Computed properties of ScB4N5 (R3m)

This crystal was modelled from AlB4N5 (R3m; itself made from BN by substitution) by replacing Al by Sc.

How was it computed?
PBE: plane-wave DFT (VASP), gave the structure
MACE-MPA-0: machine-learned potential, relaxed for itself

Computing times, on virtual CPUs of a shared server
Method | k-points | One run
PBE (VASP) | 12×12×12 | 3.4 min on 2 CPUs
MACE-MPA-0 | n/a | under 1 s on 1 CPU
One run is the wall time to compute the 10-atom cell from scratch, at fixed geometry with those k-points, plus any analysis of its bands, orbitals and charges, which differs between methods.

A machine-learned potential finds that this structure, once disturbed, distorts and gains at least 87 meV per atom.

Where are the atoms?
The crystal is trigonal (R3m). Its primitive cell in POSCAR format:
ScB4N5
1.0
1.3487 2.336 0
-1.3487 2.336 0
0 -1.5573 11.6007
B N Sc
4 5 1
Direct
0.5904 0.5904 0.7713
0.1973 0.1973 0.592
0.8042 0.8042 0.4127
0.411 0.411 0.2329
0.6346 0.6346 0.9038
0.2424 0.2424 0.7273
0.8494 0.8494 0.5481
0.4563 0.4563 0.369
0.0633 0.0633 0.1899
0.001 0.001 0.0029

Sc has 4 N at 1.94 to 2.17 Å; B has 4 N at 1.54 to 1.64 Å.

What does the calculation predict?
Property | Method and value
Band gap (eV) | PBE gives 1.31
Formation energy (eV/atom) | PBE gives −0.819, MACE-MPA-0 gives −0.924
Volume per atom (Å³) | PBE gives 7.31, MACE-MPA-0 gives 7.42
Harmonic-mean electron mass (m_e) | PBE gives 2.761
Harmonic-mean hole mass (m_e) | PBE gives 0.74

In PBE the gap is indirect; the valence edge is mainly N p; the conduction edge is mainly Sc d and N p. The tight-binding model GFN1-xTB has no result, as it failed a test of convergence.

What is known of its stability?
At 0 K, MACE-MPA-0 finds it unstable against strain.